Relaxed structures: SrLaAuIn

One point defect at a time was put into SrLaAuIn: Sr vacancy; In vacancy; La-on-In antisite. The perfect cell has 32 atoms. Its lattice was held, and the atoms relaxed.

A neutral Sr vacancy in SrLaAuIn (F-43m), 32-atom cell, relaxed in r2SCAN:
{"group": "F-43m", "cell": {"a": 15.587}, "sites": [["Au", "16e", 0.1262, 0.1262, 0.6262], ["Au", "16e", 0.132, 0.132, 0.132], ["In", "16e", 0.121, 0.121, 0.879], ["In", "16e", 0.1238, 0.1238, 0.3762], ["La", "4c", 0.25, 0.25, 0.25], ["La", "4d", 0.25, 0.25, 0.75], ["La", "24f", 0, 0, 0.2433], ["Sr", "4b", 0, 0, 0.5], ["Sr", "24g", 0.001, 0.25, 0.75]]}

A neutral Sr vacancy in SrLaAuIn (F-43m), 32-atom cell, relaxed in PBEsol:
{"group": "F-43m", "cell": {"a": 15.356}, "sites": [["Au", "16e", 0.1255, 0.1255, 0.6255], ["Au", "16e", 0.1299, 0.1299, 0.1299], ["In", "16e", 0.1182, 0.1182, 0.8818], ["In", "16e", 0.1244, 0.1244, 0.3756], ["La", "4c", 0.25, 0.25, 0.25], ["La", "4d", 0.25, 0.25, 0.75], ["La", "24f", 0, 0, 0.2459], ["Sr", "4b", 0, 0, 0.5], ["Sr", "24g", 0.002, 0.25, 0.75]]}

A neutral In vacancy in SrLaAuIn (F-43m), 32-atom cell, relaxed in r2SCAN:
{"group": "F-43m", "cell": {"a": 15.587}, "sites": [["Au", "4c", 0.25, 0.25, 0.25], ["Au", "4d", 0.25, 0.25, 0.75], ["Au", "24f", 0, 0, 0.2488], ["In", "4b", 0, 0, 0.5], ["In", "24g", 0.0014, 0.25, 0.25], ["La", "16e", 0.1266, 0.1266, 0.3734], ["La", "16e", 0.1294, 0.1294, 0.8706], ["Sr", "16e", 0.1191, 0.1191, 0.1191], ["Sr", "16e", 0.1236, 0.1236, 0.6236]]}

A neutral In vacancy in SrLaAuIn (F-43m), 32-atom cell, relaxed in PBEsol:
{"group": "F-43m", "cell": {"a": 15.356}, "sites": [["Au", "4c", 0.25, 0.25, 0.25], ["Au", "4d", 0.25, 0.25, 0.75], ["Au", "24f", 0, 0, 0.2526], ["In", "4b", 0, 0, 0.5], ["In", "24g", 0.0018, 0.25, 0.25], ["La", "16e", 0.1266, 0.1266, 0.3734], ["La", "16e", 0.1293, 0.1293, 0.8707], ["Sr", "16e", 0.1178, 0.1178, 0.1178], ["Sr", "16e", 0.1239, 0.1239, 0.6239]]}

A neutral La-on-In antisite in SrLaAuIn (F-43m), 32-atom cell, relaxed in r2SCAN:
32
Lattice="0 7.7934 7.7934 7.7934 0 7.7934 7.7934 7.7934 0" pbc="T T T"
La 2.429 1.923 1.324
In 5.805 5.83 2.099
Sr 7.862 11.524 3.875
La 7.732 7.827 3.967
La 3.889 3.97 4.106
Sr 11.708 7.71 4.057
Au 5.962 5.853 5.681
Au 9.779 9.682 5.772
In 5.734 1.97 5.917
In 1.785 5.851 5.894
In 9.619 5.871 5.902
In 5.782 9.744 5.927
La 4.12 7.458 7.651
La 7.553 3.993 7.759
Sr 15.336 7.695 7.755
La 7.782 11.646 7.837
Sr 7.763 7.804 7.909
La 11.586 7.899 7.903
Sr 11.584 11.699 7.91
Au 9.814 5.156 9.62
Au 13.76 9.735 9.723
Au 5.468 9.886 9.65
Au 9.705 14.27 9.687
In 9.678 9.754 9.82
In 5.855 5.799 9.945
Sr 11.599 7.802 11.733
La 7.762 7.89 11.747
La 11.657 11.633 11.719
Sr 7.792 11.657 11.713
Au 13.952 13.489 13.291
Au 9.777 9.81 13.872
Sr 11.946 12.083 15.338

A neutral La-on-In antisite in SrLaAuIn (F-43m), 32-atom cell, relaxed in PBEsol:
32
Lattice="0 7.6779 7.6779 7.6779 0 7.6779 7.6779 7.6779 0" pbc="T T T"
La 2.468 1.399 1.374
In 5.767 5.845 2.053
Sr 0.119 3.674 3.7
La 3.803 3.968 3.92
La 7.58 7.729 3.973
Sr 11.558 7.589 4.081
Au 5.928 5.597 5.586
Au 9.658 9.629 5.734
In 5.662 2.046 5.784
In 1.737 5.737 5.773
In 9.453 5.759 5.808
In 5.679 9.758 5.791
La 4.114 7.346 7.379
Sr 11.596 4.119 7.642
Sr 15.118 7.633 7.578
La 7.544 3.927 7.713
Sr 7.617 7.751 7.73
La 7.646 11.515 7.742
La 11.426 7.75 7.756
Sr 11.443 11.568 7.764
Au 9.542 5.737 9.583
Au 13.451 9.538 9.591
Au 5.518 9.589 9.641
In 9.565 9.611 9.619
Au 9.498 13.698 9.608
In 5.759 5.793 9.765
La 7.664 7.744 11.543
Sr 7.699 11.462 11.48
La 11.447 11.538 11.514
Sr 11.431 7.734 11.569
Au 13.727 13.142 13.14
Au 9.641 9.703 13.68
